Relaxed structures: Li6NBr3

A uniaxial stress strained Li6NBr3 along [100]. Positive strain is tensile. Indices refer to the conventional cell of the ordered crystal (I4/m). The atoms and the rest of the lattice relaxed, so that the only stress is the imposed one.

Li6NBr3 (I4/m), -1.5% uniaxial strain along [100], relaxed in PBE (VASP):
{"group": "C2/m", "cell": {"a": 8.904, "b": 8.96, "c": 6.258, "beta": 134.38}, "sites": [["Br", "2a", 0, 0, 0], ["Br", "4h", 0, 0.2502, 0.5], ["Li", "4g", 0, 0.2872, 0], ["Li", "4i", 0.1238, 0.5, 0.8432], ["Li", "4i", 0.2235, 0, 0.5996], ["N", "2b", 0, 0.5, 0]]}

Li6NBr3 (I4/m), -3% uniaxial strain along [100], relaxed in PBE (VASP):
{"group": "C2/m", "cell": {"a": 8.824, "b": 9.005, "c": 6.163, "beta": 133.73}, "sites": [["Br", "2a", 0, 0, 0], ["Br", "4h", 0, 0.2505, 0.5], ["Li", "4g", 0, 0.2879, 0], ["Li", "4i", 0.1251, 0.5, 0.8415], ["Li", "4i", 0.2247, 0, 0.5995], ["N", "2b", 0, 0.5, 0]]}

Li6NBr3 (I4/m), -4.5% uniaxial strain along [100], relaxed in PBE (VASP):
{"group": "C2/m", "cell": {"a": 8.744, "b": 9.054, "c": 6.068, "beta": 133.05}, "sites": [["Br", "2a", 0, 0, 0], ["Br", "4h", 0, 0.2507, 0.5], ["Li", "4g", 0, 0.2887, 0], ["Li", "4i", 0.1263, 0.5, 0.8394], ["Li", "4i", 0.2259, 0, 0.5998], ["N", "2b", 0, 0.5, 0]]}

Li6NBr3 (I4/m), -4.5% uniaxial strain along [100], other dimensions held, relaxed in PBE (VASP):
{"group": "C2/m", "cell": {"a": 8.786, "b": 8.919, "c": 6.068, "beta": 133.68}, "sites": [["Br", "2c", 0, 0, 0.5], ["Br", "4g", 0, 0.2501, 0], ["Li", "4h", 0, 0.2871, 0.5], ["Li", "4i", 0.1252, 0.5, 0.9106], ["Li", "4i", 0.2239, 0, 0.3508], ["N", "2d", 0, 0.5, 0.5]]}
